Relaxed structures: Cu2Al3

In Cu2Al3, one Cu atom in 12 was replaced by Be or Ca. All runs used one cell of 30 atoms, in which the atoms and the lattice relaxed.

Be substituting for Cu in Cu2Al3 (P-3m1), 1 in 12, relaxed in r2SCAN:
{"group": "P31m", "cell": {"a": 7.082, "c": 10.001}, "sites": [["Al", "1a", 0, 0, 0.3236], ["Al", "1a", 0, 0, 0.8264], ["Al", "2b", "1/3", "2/3", 0.3252], ["Al", "2b", "1/3", "2/3", 0.824], ["Al", "3c", 0, 0.3288, 0.1749], ["Al", "3c", 0, 0.3338, 0.6743], ["Al", "3c", 0, 0.666, 0.5002], ["Al", "3c", 0, 0.6703, 0.0012], ["Be", "1a", 0, 0, 0.083], ["Cu", "1a", 0, 0, 0.5797], ["Cu", "2b", "1/3", "2/3", 0.0794], ["Cu", "2b", "1/3", "2/3", 0.5805], ["Cu", "3c", 0, 0.3323, 0.4191], ["Cu", "3c", 0, 0.3337, 0.92]]}

Be substituting for Cu in Cu2Al3 (P-3m1), 1 in 12, relaxed in PBEsol:
{"group": "P31m", "cell": {"a": 7.079, "c": 9.986}, "sites": [["Al", "1a", 0, 0, 0.323], ["Al", "1a", 0, 0, 0.8258], ["Al", "2b", "1/3", "2/3", 0.3242], ["Al", "2b", "1/3", "2/3", 0.8234], ["Al", "3c", 0, 0.3296, 0.0014], ["Al", "3c", 0, 0.3338, 0.5], ["Al", "3c", 0, 0.6663, 0.675], ["Al", "3c", 0, 0.6708, 0.1755], ["Be", "1a", 0, 0, 0.0827], ["Cu", "1a", 0, 0, 0.5786], ["Cu", "2b", "1/3", "2/3", 0.0782], ["Cu", "2b", "1/3", "2/3", 0.5792], ["Cu", "3c", 0, 0.6663, 0.9211], ["Cu", "3c", 0, 0.6674, 0.4203]]}

Ca substituting for Cu in Cu2Al3 (P-3m1), 1 in 12, relaxed in r2SCAN:
30
Lattice="6.1786 -3.4351 0.3629 -0.1145 -7.0691 0.065 -0.5463 0.0928 -10.4562" pbc="T T T"
Cu 3.404 -4.808 -9.715
Cu 1.423 -8.082 -9.398
Al 1.491 -5.685 -8.578
Ca 4.802 -7.303 -8.49
Al 3.134 -2.765 -8.493
Al 5.731 -3.671 -7.544
Al 1.811 -8.128 -6.785
Al 3.579 -4.926 -6.842
Al 0.026 -4.853 -6.571
Cu -0.296 -2.299 -6.309
Cu 3.966 -2.441 -6.103
Cu 1.92 -5.973 -5.466
Al 1.873 -3.465 -5.086
Al -0.119 -0.07 -5.08
Al 4.074 -7.148 -4.963
Cu 1.93 -8.222 -4.169
Cu 3.96 -4.694 -4.183
Cu -0.055 -4.808 -4.098
Al -0.148 -2.412 -3.483
Al 3.931 -9.328 -3.146
Al 1.987 -5.917 -3.066
Al 3.94 -4.56 -1.719
Al 1.805 -1.261 -1.735
Al 5.978 -8.238 -1.309
Cu 1.736 -5.872 -0.68
Cu 5.913 -5.81 -0.624
Cu 3.922 -2.343 -0.592
Al 3.773 -7.024 -0.503
Al 1.788 -3.497 -0.037
Al 5.991 -3.461 0.277

Ca substituting for Cu in Cu2Al3 (P-3m1), 1 in 12, relaxed in PBEsol:
30
Lattice="6.1663 -3.4215 0.378 -0.1153 -7.0428 0.0703 -0.5652 0.1003 -10.4752" pbc="T T T"
Cu 3.387 -4.782 -9.733
Cu 1.42 -8.038 -9.406
Al 1.456 -5.643 -8.611
Ca 4.753 -7.297 -8.501
Al 3.076 -2.765 -8.476
Al 5.707 -3.677 -7.552
Al 3.551 -4.932 -6.854
Al 1.817 -8.056 -6.782
Al 0.026 -4.819 -6.59
Cu -0.297 -2.284 -6.349
Cu 3.961 -2.429 -6.111
Cu 1.904 -5.935 -5.434
Al 1.866 -3.435 -5.089
Al -0.13 -0.071 -5.084
Al 4.067 -7.116 -4.947
Cu 1.919 -8.18 -4.162
Cu 3.942 -4.67 -4.189
Cu -0.058 -4.79 -4.106
Al -0.158 -2.402 -3.486
Al 3.914 -9.276 -3.121
Al 1.983 -5.886 -3.046
Al 3.936 -4.528 -1.717
Al 1.789 -1.261 -1.739
Al 5.961 -8.219 -1.299
Cu 1.729 -5.851 -0.663
Cu 5.893 -5.789 -0.611
Cu 3.902 -2.339 -0.555
Al 3.766 -7 -0.511
Al 1.758 -3.476 -0.02
Al 5.98 -3.448 0.301
